Relaxed structures: HfTiSnS6

In HfTiSnS6, a fraction x of the S atoms was replaced by Se. Every composition used one cell of 9 atoms with 6 of these sites, and the atoms and the lattice relaxed.

HfTiSnS6 (Cm), relaxed in HSE06+D3 (VASP):
{"group": "Cm", "cell": {"a": 13.577, "b": 3.552, "c": 8.58, "beta": 106.46}, "sites": [["Hf", "2a", 0.4883, 0.5, 0.0011], ["S", "2a", 0.0202, 0.5, 0.8091], ["S", "2a", 0.1527, 0, 0.5333], ["S", "2a", 0.1867, 0, 0.1361], ["S", "2a", 0.3056, 0.5, 0.8384], ["S", "2a", 0.3637, 0.5, 0.4851], ["S", "2a", 0.47, 0, 0.1959], ["Sn", "2a", 0.1692, 0.5, 0.3354], ["Ti", "2a", 0.3437, 0, 0.6655]]}

HfTiSnSe2S4 (Cm), relaxed in rev-vdW-DF2 (VASP):
{"group": "Cm", "cell": {"a": 13.593, "b": 3.625, "c": 8.559, "beta": 104.3}, "sites": [["Hf", "2a", 0.483, 0.5, 0.9997], ["S", "2a", 0.0214, 0.5, 0.8098], ["S", "2a", 0.3056, 0.5, 0.841], ["S", "2a", 0.366, 0.5, 0.4864], ["S", "2a", 0.4669, 0, 0.1948], ["Se", "2a", 0.1462, 0, 0.5502], ["Se", "2a", 0.1932, 0, 0.1178], ["Sn", "2a", 0.1684, 0.5, 0.3339], ["Ti", "2a", 0.3493, 0, 0.6663]]}

HfTiSnSe2S4 (Cm), relaxed in r2SCAN+D3(BJ) (VASP):
{"group": "Cm", "cell": {"a": 13.653, "b": 3.619, "c": 8.579, "beta": 104.87}, "sites": [["Hf", "2a", 0.4851, 0.5, 0.9994], ["S", "2a", 0.0195, 0.5, 0.8093], ["S", "2a", 0.3074, 0.5, 0.8418], ["S", "2a", 0.3631, 0.5, 0.4863], ["S", "2a", 0.4702, 0, 0.1937], ["Se", "2a", 0.1457, 0, 0.5455], ["Se", "2a", 0.1934, 0, 0.123], ["Sn", "2a", 0.1687, 0.5, 0.3344], ["Ti", "2a", 0.3469, 0, 0.6665]]}

HfTiSnSe3S3 (Cm), relaxed in rev-vdW-DF2 (VASP):
{"group": "Cm", "cell": {"a": 13.616, "b": 3.638, "c": 8.741, "beta": 105.36}, "sites": [["Hf", "2a", 0.4878, 0.5, 0.9984], ["S", "2a", 0.1858, 0, 0.1344], ["S", "2a", 0.3091, 0.5, 0.8358], ["S", "2a", 0.3637, 0.5, 0.4859], ["Se", "2a", 0.0349, 0.5, 0.8038], ["Se", "2a", 0.1469, 0, 0.5462], ["Se", "2a", 0.4565, 0, 0.1984], ["Sn", "2a", 0.1669, 0.5, 0.3326], ["Ti", "2a", 0.3484, 0, 0.6645]]}

HfTiSnSe3S3 (Cm), relaxed in r2SCAN+D3(BJ) (VASP):
{"group": "Cm", "cell": {"a": 13.682, "b": 3.635, "c": 8.77, "beta": 106.0}, "sites": [["Hf", "2a", 0.4898, 0.5, 0.9983], ["S", "2a", 0.186, 0, 0.1402], ["S", "2a", 0.311, 0.5, 0.8357], ["S", "2a", 0.3609, 0.5, 0.4853], ["Se", "2a", 0.0325, 0.5, 0.8041], ["Se", "2a", 0.1465, 0, 0.5421], ["Se", "2a", 0.46, 0, 0.1965], ["Sn", "2a", 0.1671, 0.5, 0.3338], ["Ti", "2a", 0.3461, 0, 0.6639]]}

HfTiSnSe5S (Cm), relaxed in rev-vdW-DF2 (VASP):
{"group": "Cm", "cell": {"a": 13.814, "b": 3.69, "c": 8.831, "beta": 104.97}, "sites": [["Hf", "2a", 0.4828, 0.5, 0.9984], ["S", "2a", 0.307, 0.5, 0.8378], ["Se", "2a", 0.0291, 0.5, 0.8059], ["Se", "2a", 0.1473, 0, 0.5453], ["Se", "2a", 0.1883, 0, 0.1211], ["Se", "2a", 0.3711, 0.5, 0.4835], ["Se", "2a", 0.4597, 0, 0.1989], ["Sn", "2a", 0.1701, 0.5, 0.3349], ["Ti", "2a", 0.3448, 0, 0.6742]]}

HfTiSnSe5S (Cm), relaxed in r2SCAN+D3(BJ) (VASP):
{"group": "Cm", "cell": {"a": 13.927, "b": 3.688, "c": 8.849, "beta": 105.73}, "sites": [["Hf", "2a", 0.4846, 0.5, 0.9985], ["S", "2a", 0.3095, 0.5, 0.8374], ["Se", "2a", 0.0266, 0.5, 0.807], ["Se", "2a", 0.1477, 0, 0.5413], ["Se", "2a", 0.1883, 0, 0.1279], ["Se", "2a", 0.3676, 0.5, 0.4825], ["Se", "2a", 0.4632, 0, 0.198], ["Sn", "2a", 0.169, 0.5, 0.3354], ["Ti", "2a", 0.3434, 0, 0.6718]]}

HfTiSnSe6 (Cm), relaxed in rev-vdW-DF2 (VASP):
{"group": "Cm", "cell": {"a": 13.903, "b": 3.716, "c": 8.862, "beta": 104.78}, "sites": [["Hf", "2a", 0.4873, 0.5, 0.9992], ["Se", "2a", 0.0283, 0.5, 0.8046], ["Se", "2a", 0.149, 0, 0.5438], ["Se", "2a", 0.1898, 0, 0.1227], ["Se", "2a", 0.2995, 0.5, 0.8462], ["Se", "2a", 0.3699, 0.5, 0.4827], ["Se", "2a", 0.4616, 0, 0.1975], ["Sn", "2a", 0.1683, 0.5, 0.334], ["Ti", "2a", 0.3464, 0, 0.6693]]}

HfTiSnSe6 (Cm), relaxed in r2SCAN+D3(BJ) (VASP):
{"group": "Cm", "cell": {"a": 14.007, "b": 3.711, "c": 8.887, "beta": 105.56}, "sites": [["Hf", "2a", 0.4887, 0.5, 0.9996], ["Se", "2a", 0.0258, 0.5, 0.8059], ["Se", "2a", 0.1489, 0, 0.5388], ["Se", "2a", 0.1897, 0, 0.1291], ["Se", "2a", 0.3021, 0.5, 0.8453], ["Se", "2a", 0.3668, 0.5, 0.482], ["Se", "2a", 0.4654, 0, 0.197], ["Sn", "2a", 0.1682, 0.5, 0.3345], ["Ti", "2a", 0.3445, 0, 0.6678]]}
